Relaxed structures: TiSi

The amount of Ge in strained TiSi was varied, by putting it in place of one Si atom in cells of 32, 16 and 8 atoms. In each cell the atoms and the lattice normal to the strained plane relaxed.

Ge substituting for Si in TiSi (Cmmm), under +1.2% of biaxial strain in the (100) plane, 6.25% Ge, relaxed in PBEsol (VASP):
{"group": "Fmmm", "cell": {"a": 8.351, "b": 14.327, "c": 15.322}, "sites": [["Ge", "4b", 0, 0, 0.5], ["Si", "4a", 0, 0, 0], ["Si", "8c", 0, 0.25, 0.25], ["Si", "8h", 0, 0.2494, 0], ["Si", "8i", 0, 0, 0.2509], ["Si", "16k", 0.25, 0.1249, 0.25], ["Si", "16o", 0.2422, 0.1262, 0], ["Ti", "16j", 0.25, 0.25, 0.1253], ["Ti", "16m", 0, 0.1248, 0.1262], ["Ti", "16m", 0, 0.1264, 0.3746], ["Ti", "16n", 0.2491, 0, 0.1251]]}

Ge substituting for Si in TiSi (Cmmm), under +1.2% of biaxial strain in the (100) plane, 12.5% Ge, relaxed in PBEsol (VASP):
{"group": "Immm", "cell": {"a": 7.19, "b": 7.661, "c": 8.351}, "sites": [["Ge", "2b", 0, 0.5, 0.5], ["Si", "2a", 0, 0, 0], ["Si", "2c", 0, 0, 0.5], ["Si", "2d", 0, 0.5, 0], ["Si", "8m", 0.2474, 0, 0.2562], ["Ti", "8l", 0, 0.2505, 0.251], ["Ti", "8n", 0.2456, 0.2502, 0]]}

Ge substituting for Si in TiSi (Cmmm), under +1.2% of biaxial strain in the (100) plane, 25% Ge, relaxed in PBEsol (VASP):
8
Lattice="-3.8306 0 3.6171 -3.8306 0 -3.6171 0 -4.1755 3.6171" pbc="T T T"
Ti -3.831 -0.212 0
Ti -3.831 -2.3 1.809
Si -5.746 -0.212 1.809
Ge -1.915 -0.212 1.809
Si -5.746 -2.3 3.617
Si -1.915 -2.3 3.617
Ti -3.831 -0.212 3.617
Ti -3.831 -2.3 5.426
